Relaxed structures: MgPtO2

Films of MgPtO2 with (11-20) faces were cut to different thicknesses. Each has the bulk's composition, and bare surfaces. Indices refer to the conventional cell of the ordered crystal (R-3m). The in-plane lattice was held at the bulk's, and all atoms relaxed.

MgPtO2 (R-3m), relaxed in PBE (VASP):
{"group": "R-3m", "cell": {"a": 2.972, "c": 18.348}, "sites": [["Mg", "3b", 0, 0, 0.5], ["O", "6c", 0, 0, 0.1055], ["Pt", "3a", 0, 0, 0]]}

The (11-20) surface of MgPtO2 (R-3m), 4.5 Å film, relaxed in PBE (VASP):
12
Lattice="6.3523 0 0 -1.3905 4.9564 0 0 0 15.972" pbc="T T F"
O 3.867 1.855 6.42
O 1.095 3.101 6.42
Mg 3.176 0 6.581
Pt -0.695 2.478 6.744
Pt 0 0 7.986
O 1.889 0.587 7.986
Mg 2.481 2.478 7.986
O 3.073 4.369 7.986
Pt -0.695 2.478 9.228
Mg 3.176 0 9.391
O 3.867 1.855 9.552
O 1.095 3.101 9.552

The (11-20) surface of MgPtO2 (R-3m), 5.9 Å film, relaxed in PBE (VASP):
16
Lattice="6.3523 0 0 -1.3905 4.9564 0 0 0 17.458" pbc="T T F"
O 3.869 1.846 6.433
O 1.093 3.11 6.433
Mg 3.176 0 6.608
Pt -0.695 2.478 6.67
Mg 2.481 2.478 7.891
Pt 0 0 8.049
O 1.877 0.555 7.985
O 3.085 4.402 7.985
Pt -0.695 2.478 9.409
O 3.78 1.923 9.473
O 1.182 3.033 9.473
Mg 3.176 0 9.567
Pt 0 0 10.788
Mg 2.481 2.478 10.851
O 1.788 0.632 11.025
O 3.173 4.325 11.025

The (11-20) surface of MgPtO2 (R-3m), 7.4 Å film, relaxed in PBE (VASP):
20
Lattice="6.3523 0 0 -1.3905 4.9564 0 0 0 18.9441" pbc="T T F"
O 3.873 1.857 6.485
O 1.088 3.1 6.485
Mg 3.176 0 6.576
Pt -0.695 2.478 6.809
O 1.869 0.545 7.941
Mg 2.481 2.478 7.928
O 3.092 4.411 7.941
Pt 0 0 7.965
Mg 3.176 0 9.472
O 3.768 1.951 9.472
Pt -0.695 2.478 9.472
O 1.194 3.005 9.472
Pt 0 0 10.979
O 1.869 0.545 11.003
Mg 2.481 2.478 11.016
O 3.092 4.411 11.003
Pt -0.695 2.478 12.135
Mg 3.176 0 12.368
O 3.873 1.857 12.459
O 1.088 3.1 12.459

The (11-20) surface of MgPtO2 (R-3m), 8.9 Å film, relaxed in PBE (VASP):
24
Lattice="6.3523 0 0 -1.3905 4.9564 0 0 0 20.4301" pbc="T T F"
O 3.874 1.851 6.478
O 1.087 3.106 6.478
Mg 3.176 0 6.599
Pt -0.695 2.478 6.797
Mg 2.481 2.478 7.914
Pt 0 0 8.047
O 1.87 0.549 7.969
O 3.092 4.407 7.969
Pt -0.695 2.478 9.443
Mg 3.176 0 9.491
O 3.781 1.954 9.458
O 1.181 3.003 9.458
Mg 2.481 2.478 10.939
Pt 0 0 10.987
O 1.876 0.525 10.972
O 3.086 4.432 10.972
Pt -0.695 2.478 12.384
Mg 3.176 0 12.516
O 3.787 1.929 12.461
O 1.175 3.027 12.461
Pt 0 0 13.633
Mg 2.481 2.478 13.831
O 1.783 0.627 13.952
O 3.179 4.329 13.952
